Magnetic moments of Tb2FeC4 (Ibam)

The starting structure is Materials Project mp-1104152.

VASP relaxed the atoms and the lattice in PBE, with PBE PAW potentials (C, Fe_pv, Tb_3), a 520 eV cutoff, Gaussian smearing of 0.1 eV and 6×6×6 k-points along the computed cell's own vectors. The spins are collinear and spin–orbit coupling is left out, so no moment has an orbital part. An atom's moment is the part within a sphere round it, so the atoms' moments needn't add up to the cell's.

Computing times, on virtual CPUs of a shared Intel Xeon server
Method | k-points | Work | Runs | Total CPU time
PBE (VASP) | 6×6×6 | 1 cell of 14 atoms, relaxed | 5 | 3.1 h
A total includes any relaxation, mostly from another method's geometry, and further runs for band edges, spin states, other properties or references, whose cells and meshes can differ.

The 4f electrons of Tb are frozen in the core, as in Tb³⁺, so no computed moment includes theirs. By Hund's rules the free ion has 9 μB, from spin and orbit together, and a crystal's field can lower that. The PBE formation energy is against the pure elements, each relaxed by the same method, and has no fitted corrections. In a test on known compounds, such values lay typically 0.05 eV per atom from measured enthalpies, and over 0.18 in one case of ten. It doesn't show whether the crystal is stable against other compounds.

The crystal is orthorhombic, Ibam (No. 72), with a = 7.473 Å, b = 9.711 Å, c = 5.057 Å. These and the sites are of the conventional cell, and the computed one has 14 atoms.

Element | Site | Position | Spin moment in PBE, without the 4f electrons of Tb (μB)
C | 8j | 0.3361, 0.1278, 0 | 0.00
C | 8j | 0.1638, 0.0781, 0 | 0.00
Fe | 4a | 0, 0, 1/4 | 0.00
Tb | 8j | 0.1578, 0.3559, 0 | 0.00

Property | Method and value
Net spin moment of the 14-atom cell, without the 4f electrons of Tb | PBE gives 0.00 μB
Formation energy | PBE gives −0.288 eV/atom
Volume | PBE gives 13.11 Å³ per atom

In PBE the state given has no atom with a moment of 0.1 μB or more, and no gap or one of under 0.1 eV. Its spins started with sizes of 3 μB on Fe. The crystal was first relaxed from a start with parallel spins, and two other patterns of signs were then tried at that geometry. Both ended with much the same moments as the first. An order that wasn't tried may lie lower. The relaxation kept the symmetry of the atoms and their starting spins. Any distortions of under 0.02 Å were then averaged out.